Monoclinic In2AlGaAs3Sb from first principles

This crystal was built from In2Ga2As3Sb (Pm; itself made from GaAs by substitution) by replacing 50% of the Ga by Al in an ordered pattern.

How was it computed?
Structure relaxed by PBEsol in our DFT code. Also run on that structure: r2SCAN (VASP). Relaxed separately: the machine-learned potential PET-MAD-S 1.6.

Computing times, on virtual CPUs of a shared Intel Xeon (Granite Rapids) server
Method | k-points | One run
PBEsol (our DFT code) | 4×6×4 | 2.4 min on 1 CPU
r2SCAN (VASP) | 4×6×4 | not given
HSE06 (VASP) | 2×4×2 | not given
PET-MAD-S 1.6 | n/a | under 1 s on 1 CPU
One run is the wall time to compute the 8-atom cell from scratch, at fixed geometry with those k-points, plus any analysis of its bands, orbitals and charges, which differs between methods.

What does the calculation predict?
Property | Method and value
Band gap (eV) | PBEsol gives 0.00, r2SCAN gives 0.12
Formation energy (eV/atom) | PBEsol gives −0.192, PET-MAD-S 1.6 gives −0.351
Volume per atom (Å³) | PBEsol gives 26.75, PET-MAD-S 1.6 gives 26.96
Bulk modulus (GPa) | PBEsol gives 57, PET-MAD-S 1.6 gives 57

It has no band gap in PBEsol. The tight-binding model GFN1-xTB has no result, as it failed a test of convergence.

What is known of its stability?
At 0 K, PBEsol finds no imaginary vibration at the zone centre.

Where are the atoms?
The crystal is monoclinic (Pm). Its primitive cell in JSON:
{"lattice_angstrom": [[6.9103, 0.0, 0.0061], [0.0, 4.2098, 0.0], [0.0063, 0.0, 7.3564]], "species": ["Al", "Ga", "As", "As", "As", "In", "In", "Sb"], "fractional": [[0.4969, 0.5, 0.1699], [0.9919, 0.0, 0.315], [0.6161, 0.5, 0.8534], [0.1341, 0.5, 0.1858], [0.631, 0.0, 0.3114], [0.9945, 0.5, 0.8565], [0.5207, 0.0, 0.6595], [0.1188, 0.0, 0.6485]]}

Al has 4 As at 2.47 to 2.53 Å; Ga has 3 As at 2.49 to 2.51 and 1 Sb at 2.61 Å.